Relaxed structures: ZrSiO4

Films of ZrSiO4 with (100) faces were cut to different thicknesses. Each has the bulk's composition, and bare surfaces. Indices refer to the conventional cell of the ordered crystal (I-4m2). The in-plane lattice was held at the bulk's, and all atoms relaxed.

The (100) surface of ZrSiO4 (I-4m2), 3.7 Å film, relaxed in PBEsol (Quantum ESPRESSO):
12
Lattice="3.7181 0 0 0 9.8857 0 0 0 14.859" pbc="T T F"
O 1.859 3.574 6.129
O 0 9.198 6.292
O 1.859 6.658 6.728
O 0 5.267 7.001
Si 1.859 4.969 7.051
Zr 0 7.404 7.118
Zr 1.859 2.461 7.741
Si 0 0.026 7.808
O 1.859 0.325 7.858
O 0 1.716 8.131
O 1.859 4.255 8.567
O 0 8.517 8.73

The (100) surface of ZrSiO4 (I-4m2), 3.7 Å film, relaxed in PBE (CP2K):
12
Lattice="3.7577 0 0 0 9.976 0 0 0 14.859" pbc="T T F"
O 1.879 3.602 6.092
O 0 9.289 6.327
O 1.879 6.717 6.766
O 0 5.32 6.931
Si 1.879 5.01 7.006
Zr 0 7.472 7.139
Zr 1.879 2.484 7.72
Si 0 0.022 7.853
O 1.879 0.332 7.928
O 0 1.729 8.093
O 1.879 4.301 8.532
O 0 8.59 8.767

The (100) surface of ZrSiO4 (I-4m2), 5.6 Å film, relaxed in PBEsol (Quantum ESPRESSO):
18
Lattice="3.7181 0 0 0 9.8857 0 0 0 16.7179" pbc="T T F"
O 1.859 6.66 6.003
O 0 5.244 6.415
O 1.859 3.386 6.473
Zr 0 7.391 6.493
Si 1.859 4.998 6.676
O 0 9.316 6.901
Si 0 0.231 8.359
O 1.859 0.516 8.359
O 0 1.919 8.359
Zr 1.859 2.655 8.359
O 1.859 5.024 8.359
O 0 7.108 8.359
O 0 9.316 9.817
Si 1.859 4.998 10.042
O 1.859 3.386 10.245
Zr 0 7.391 10.225
O 0 5.244 10.303
O 1.859 6.66 10.715

The (100) surface of ZrSiO4 (I-4m2), 7.4 Å film, relaxed in PBEsol (Quantum ESPRESSO):
24
Lattice="3.7181 0 0 0 9.8857 0 0 0 18.5769" pbc="T T F"
O 1.859 6.641 6.156
O 1.859 3.513 6.413
Zr 0 7.461 6.525
O 0 9.402 6.532
O 0 5.365 6.896
Si 1.859 5.053 6.966
O 0 1.694 8.116
Zr 1.859 2.441 8.113
O 1.859 0.239 8.218
Si 0 9.809 8.22
O 0 7.921 8.442
O 1.859 4.717 8.591
O 0 9.66 9.986
O 1.859 2.979 10.135
Si 1.859 4.866 10.357
O 0 5.182 10.359
O 1.859 6.637 10.461
Zr 0 7.384 10.464
Si 0 0.11 11.611
O 1.859 0.423 11.681
O 1.859 4.46 12.045
Zr 1.859 2.518 12.052
O 0 8.456 12.163
O 0 1.698 12.42

The (100) surface of ZrSiO4 (I-4m2), 7.4 Å film, relaxed in PBE (CP2K):
24
Lattice="3.7577 0 0 0 9.976 0 0 0 18.5769" pbc="T T F"
O 1.879 6.697 6.147
O 1.879 3.55 6.392
Zr 0 7.529 6.504
O 0 9.486 6.519
Si 1.879 5.096 6.947
O 0 5.418 6.868
O 0 1.703 8.109
Zr 1.879 2.455 8.098
O 1.879 0.244 8.212
Si 0 9.896 8.217
O 0 8.006 8.439
O 1.879 4.765 8.579
O 0 9.753 9.998
O 1.879 3.018 10.138
Si 1.879 4.908 10.36
O 0 5.232 10.364
O 1.879 6.691 10.468
Zr 0 7.443 10.479
Si 0 0.108 11.63
O 1.879 0.43 11.709
Zr 1.879 2.541 12.073
O 1.879 4.498 12.058
O 0 8.538 12.185
O 0 1.709 12.43
